YPd2Ge2 (P4/nmm)

This crystal was built from YPt2Ge2 (P4/nmm) by replacing Pt by Pd.

The DFT code relaxed the cell in r2SCAN, with the DFT code's soft PAW datasets, plane waves to 500 eV, Gaussian smearing of 0.1 eV. A copy was also relaxed with the hybrid HSE06, PBEsol and the machine-learned potential PET-OMat-S.

Computing times, on virtual CPUs of a shared AMD EPYC server
Method | k-points | One run
r2SCAN | 7×7×3 | 39 s on 1 CPU
PBEsol | 7×7×3 | 19 s on 1 CPU
r2SCAN+rVV10 | 7×7×3 | 27 s on 1 CPU
HSE06 | 7×7×3 | 44 s on 6 CPUs
PET-OMat-S | n/a | under 1 s on 1 CPU
One run is the wall time to compute the 10-atom cell from scratch, at fixed geometry with those k-points, plus any analysis of its bands, orbitals and charges, which differs between methods.

HSE06 tends to make a metal's bands too wide and its moments too large, so a GGA is often nearer to measurement. The density of states is a broadened average over interpolated bands, and can be 20% or more from the value at the Fermi level itself.

The crystal is tetragonal (P4/nmm). Its primitive cell in extended XYZ format, in Å:
10
Lattice="4.2321 0 0 0 4.2321 0 0 0 10.2355" pbc="T T T"
Ge 0 0 5.118
Ge 2.116 2.116 5.118
Ge 2.116 0 8.891
Ge 0 2.116 1.344
Y 2.116 0 2.567
Y 0 2.116 7.669
Pd 0 0 0
Pd 2.116 2.116 0
Pd 2.116 0 6.468
Pd 0 2.116 3.768

Property | r2SCAN | HSE06 | PBEsol | PET-OMat-S
Formation energy (eV/atom) | −0.811 | −0.918 | −0.834 | −0.785
Volume per atom (Å³) | 18.33 | 18.30 | 17.94 | 18.68
Bulk modulus (GPa) | n/a | n/a | 128 | 110
Density of states at E_F (states/eV per atom) | 0.47 | 0.40 | 0.51 | n/a
Shear modulus (GPa) | n/a | n/a | 30 | 26
Debye temperature from elasticity (K) | n/a | n/a | 243 | 231
Highest phonon at Γ (cm⁻¹) | n/a | n/a | 262 | 245

It has no band gap in r2SCAN, and the states at the Fermi level are mainly Ge p, Y d and Pd d. It has none in HSE06 either.

At 0 K, PBEsol finds no imaginary vibration at the zone centre.